Relaxed structures: Ir6Al2B

Films of Ir6Al2B with (111) faces were cut to different thicknesses. Each has the bulk's composition, and bare surfaces. Indices refer to the conventional cell of the ordered crystal (Fm-3m). The in-plane lattice was held at the bulk's, and all atoms relaxed.

Ir6Al2B (Fm-3m), relaxed in PBEsol:
{"group": "Fm-3m", "cell": {"a": 7.848}, "sites": [["Al", "8c", 0.25, 0.25, 0.25], ["B", "4a", 0, 0, 0], ["Ir", "24e", 0, 0, 0.2587]]}

Ir6Al2B (Fm-3m), relaxed in r2SCAN+rVV10:
{"group": "Fm-3m", "cell": {"a": 7.85}, "sites": [["Al", "8c", 0.25, 0.25, 0.25], ["B", "4a", 0, 0, 0], ["Ir", "24e", 0, 0, 0.2585]]}

The (111) surface of Ir6Al2B (Fm-3m), 4.5 Å film, relaxed in r2SCAN:
9
Lattice="5.5642 0 0 -2.7821 4.8187 0 0 0 15.3446" pbc="T T F"
Al 0 0 6.571
Ir -1.283 2.472 6.588
Ir 1.283 2.472 6.588
Ir 0 4.694 6.588
B 2.782 1.606 7.672
Ir 1.283 0.741 8.757
Ir 4.281 0.741 8.757
Al 0 3.212 8.774
Ir 2.782 3.337 8.757

The (111) surface of Ir6Al2B (Fm-3m), 4.5 Å film, relaxed in PBEsol:
9
Lattice="5.5493 0 0 -2.7746 4.8058 0 0 0 15.3446" pbc="T T F"
Al 0 0 6.562
Ir -1.279 2.466 6.588
Ir 1.279 2.466 6.588
Ir 0 4.681 6.588
B 2.775 1.602 7.672
Ir 1.279 0.738 8.757
Ir 4.27 0.738 8.757
Al 0 3.204 8.783
Ir 2.775 3.329 8.757

The (111) surface of Ir6Al2B (Fm-3m), 4.5 Å film, relaxed in r2SCAN+rVV10:
9
Lattice="5.5506 0 0 -2.7753 4.807 0 0 0 15.3446" pbc="T T F"
Al 0 0 6.563
Ir -1.28 2.465 6.588
Ir 1.28 2.465 6.588
Ir 0 4.683 6.588
B 2.775 1.602 7.672
Ir 1.28 0.739 8.756
Ir 4.27 0.739 8.756
Al 0 3.205 8.781
Ir 2.775 3.329 8.756

The (111) surface of Ir6Al2B (Fm-3m), 9.1 Å film, relaxed in r2SCAN:
18
Lattice="5.5642 0 0 -2.7821 4.8187 0 0 0 19.8757" pbc="T T F"
Al 0 0 6.599
Ir -1.3 2.462 6.583
Ir 1.3 2.462 6.583
Ir 0 4.713 6.583
B 2.782 1.606 7.627
Al 0 3.212 8.784
Ir 1.348 0.778 8.864
Ir 4.216 0.778 8.864
Ir 2.782 3.262 8.864
Ir 0 1.556 11.012
Ir -1.434 4.041 11.012
Ir 1.434 4.041 11.012
Al 2.782 1.606 11.092
B 0 3.212 12.249
Al 0 0 13.277
Ir 2.782 0.105 13.293
Ir 1.482 2.357 13.293
Ir 4.082 2.357 13.293

The (111) surface of Ir6Al2B (Fm-3m), 9.1 Å film, relaxed in PBEsol:
18
Lattice="5.5493 0 0 -2.7746 4.8058 0 0 0 19.8757" pbc="T T F"
Al 0 0 6.596
Ir -1.295 2.456 6.588
Ir 1.295 2.456 6.588
Ir 0 4.699 6.588
B 2.775 1.602 7.637
Al 0 3.204 8.793
Ir 1.342 0.775 8.867
Ir 4.207 0.775 8.867
Ir 2.775 3.256 8.867
Ir 0 1.55 11.009
Ir -1.432 4.031 11.009
Ir 1.432 4.031 11.009
Al 2.775 1.602 11.083
B 0 3.204 12.239
Al 0 0 13.28
Ir 2.775 0.107 13.287
Ir 1.48 2.35 13.287
Ir 4.07 2.35 13.287

The (111) surface of Ir6Al2B (Fm-3m), 9.1 Å film, relaxed in r2SCAN+rVV10:
18
Lattice="5.5506 0 0 -2.7753 4.807 0 0 0 19.8757" pbc="T T F"
Al 0 0 6.595
Ir -1.297 2.456 6.587
Ir 1.297 2.456 6.587
Ir 0 4.702 6.587
B 2.775 1.602 7.632
Al 0 3.205 8.789
Ir 1.344 0.776 8.866
Ir 4.206 0.776 8.866
Ir 2.775 3.255 8.866
Ir 0 1.552 11.01
Ir -1.431 4.031 11.01
Ir 1.431 4.031 11.01
Al 2.775 1.602 11.087
B 0 3.205 12.244
Al 0 0 13.281
Ir 2.775 0.105 13.288
Ir 1.479 2.351 13.288
Ir 4.072 2.351 13.288

The (111) surface of Ir6Al2B (Fm-3m), 13.6 Å film, relaxed in r2SCAN:
27
Lattice="5.5642 0 0 -2.7821 4.8187 0 0 0 24.4067" pbc="T T F"
Al 0 0 6.603
Ir -1.296 2.464 6.581
Ir 1.296 2.464 6.581
Ir 0 4.709 6.581
B 2.782 1.606 7.618
Ir 1.346 0.777 8.841
Ir 4.218 0.777 8.841
Al 0 3.212 8.821
Ir 2.782 3.265 8.841
Ir 0 1.554 11.016
Ir -1.436 4.042 11.016
Ir 1.436 4.042 11.016
Al 2.782 1.606 11.087
B 0 3.212 12.203
Al 0 0 13.319
Ir 2.782 0.052 13.391
Ir 1.436 2.383 13.391
Ir 4.128 2.383 13.391
Ir 1.436 0.829 15.566
Ir 4.128 0.829 15.566
Al 0 3.212 15.586
Ir 2.782 3.16 15.566
B 0 0 16.789
Al 2.782 1.606 17.803
Ir 0 1.716 17.826
Ir -1.296 3.961 17.826
Ir 1.296 3.961 17.826

The (111) surface of Ir6Al2B (Fm-3m), 13.6 Å film, relaxed in PBEsol:
27
Lattice="5.5493 0 0 -2.7746 4.8058 0 0 0 24.4067" pbc="T T F"
Al 0 0 6.604
Ir -1.292 2.458 6.592
Ir 1.292 2.458 6.592
Ir 0 4.695 6.592
B 2.775 1.602 7.635
Al 0 3.204 8.829
Ir 1.34 0.774 8.851
Ir 4.209 0.774 8.851
Ir 2.775 3.258 8.851
Ir 0 1.549 11.018
Ir -1.433 4.031 11.018
Ir 1.433 4.031 11.018
Al 2.775 1.602 11.088
B 0 3.204 12.203
Al 0 0 13.319
Ir 2.775 0.053 13.388
Ir 1.433 2.376 13.388
Ir 4.116 2.376 13.388
Ir 1.435 0.828 15.556
Ir 4.115 0.828 15.556
Ir 2.775 3.149 15.556
Al 0 3.204 15.577
B 0 0 16.772
Al 2.775 1.602 17.803
Ir 0 1.712 17.815
Ir -1.292 3.95 17.815
Ir 1.292 3.95 17.815

The (111) surface of Ir6Al2B (Fm-3m), 13.6 Å film, relaxed in r2SCAN+rVV10:
27
Lattice="5.5506 0 0 -2.7753 4.807 0 0 0 24.4067" pbc="T T F"
Al 0 0 6.605
Ir -1.293 2.458 6.59
Ir 1.293 2.458 6.59
Ir 0 4.698 6.59
B 2.775 1.602 7.628
Ir 1.342 0.775 8.849
Ir 4.208 0.775 8.849
Al 0 3.205 8.829
Ir 2.775 3.257 8.849
Ir 0 1.55 11.019
Ir -1.433 4.032 11.019
Ir 1.433 4.032 11.019
Al 2.775 1.602 11.088
B 0 3.205 12.203
Al 0 0 13.318
Ir 2.775 0.052 13.388
Ir 1.433 2.377 13.388
Ir 4.118 2.377 13.388
Ir 1.433 0.827 15.558
Ir 4.118 0.827 15.558
Al 0 3.205 15.578
Ir 2.775 3.152 15.558
B 0 0 16.779
Al 2.775 1.602 17.802
Ir 0 1.712 17.817
Ir -1.293 3.951 17.817
Ir 1.293 3.951 17.817

The (111) surface of Ir6Al2B (Fm-3m), 18.1 Å film, relaxed in r2SCAN:
36
Lattice="5.5642 0 0 -2.7821 4.8187 0 0 0 28.9378" pbc="T T F"
Al 0 0 6.6
Ir -1.296 2.464 6.571
Ir 1.296 2.464 6.571
Ir 0 4.708 6.571
B 2.782 1.606 7.609
Ir 1.346 0.777 8.834
Ir 4.218 0.777 8.834
Al 0 3.212 8.818
Ir 2.782 3.264 8.834
Ir 0 1.551 11.009
Ir -1.439 4.043 11.009
Ir 1.439 4.043 11.009
Al 2.782 1.606 11.102
B 0 3.212 12.193
Al 0 0 13.35
Ir 2.782 0.051 13.371
Ir 1.435 2.384 13.371
Ir 4.129 2.384 13.371
Ir 1.435 0.829 15.567
Ir 4.129 0.829 15.567
Al 0 3.212 15.588
Ir 2.782 3.162 15.567
B 0 0 16.745
Al 2.782 1.606 17.836
Ir 0 1.662 17.928
Ir -1.343 3.988 17.928
Ir 1.343 3.988 17.928
Al 0 0 20.12
Ir -1.346 2.435 20.104
Ir 1.346 2.435 20.104
Ir 0 4.767 20.104
B 2.782 1.606 21.328
Al 0 3.212 22.337
Ir 1.296 0.748 22.367
Ir 4.269 0.748 22.367
Ir 2.782 3.323 22.367

The (111) surface of Ir6Al2B (Fm-3m), 18.1 Å film, relaxed in PBEsol:
36
Lattice="5.5493 0 0 -2.7746 4.8058 0 0 0 28.9378" pbc="T T F"
Al 0 0 6.608
Ir -1.292 2.458 6.588
Ir 1.292 2.458 6.588
Ir 0 4.695 6.588
B 2.775 1.602 7.633
Al 0 3.204 8.833
Ir 1.341 0.774 8.85
Ir 4.208 0.774 8.85
Ir 2.775 3.257 8.85
Ir 0 1.545 11.019
Ir -1.437 4.033 11.019
Ir 1.436 4.033 11.019
Al 2.775 1.602 11.105
B 0 3.204 12.2
Al 0 0 13.351
Ir 2.775 0.053 13.375
Ir 1.433 2.377 13.375
Ir 4.116 2.377 13.375
Ir 1.433 0.827 15.563
Ir 4.116 0.827 15.563
Al 0 3.204 15.587
Ir 2.775 3.151 15.563
B 0 0 16.738
Al 2.775 1.602 17.833
Ir 0 1.659 17.919
Ir -1.338 3.976 17.919
Ir 1.338 3.976 17.919
Al 0 0 20.105
Ir -1.341 2.43 20.087
Ir 1.341 2.43 20.087
Ir 0 4.752 20.087
B 2.775 1.602 21.305
Ir 1.292 0.746 22.35
Ir 4.258 0.746 22.35
Al 0 3.204 22.329
Ir 2.775 3.314 22.35

The (111) surface of Ir6Al2B (Fm-3m), 18.1 Å film, relaxed in r2SCAN+rVV10:
36
Lattice="5.5506 0 0 -2.7753 4.807 0 0 0 28.9378" pbc="T T F"
Al 0 0 6.608
Ir -1.293 2.458 6.586
Ir 1.293 2.458 6.586
Ir 0 4.697 6.586
B 2.775 1.602 7.625
Ir 1.343 0.775 8.847
Ir 4.208 0.775 8.847
Al 0 3.205 8.832
Ir 2.775 3.256 8.847
Ir 0 1.547 11.018
Ir -1.436 4.034 11.018
Ir 1.436 4.034 11.018
Al 2.775 1.602 11.107
B 0 3.205 12.198
Al 0 0 13.351
Ir 2.775 0.051 13.374
Ir 1.432 2.378 13.374
Ir 4.119 2.378 13.374
Ir 1.432 0.827 15.564
Ir 4.119 0.827 15.564
Al 0 3.205 15.586
Ir 2.775 3.154 15.564
B 0 0 16.74
Al 2.775 1.602 17.831
Ir 0 1.658 17.92
Ir -1.339 3.978 17.92
Ir 1.339 3.978 17.92
Al 0 0 20.106
Ir -1.343 2.429 20.091
Ir 1.343 2.429 20.091
Ir 0 4.755 20.091
B 2.775 1.602 21.313
Al 0 3.205 22.33
Ir 1.293 0.746 22.352
Ir 4.258 0.746 22.352
Ir 2.775 3.314 22.352
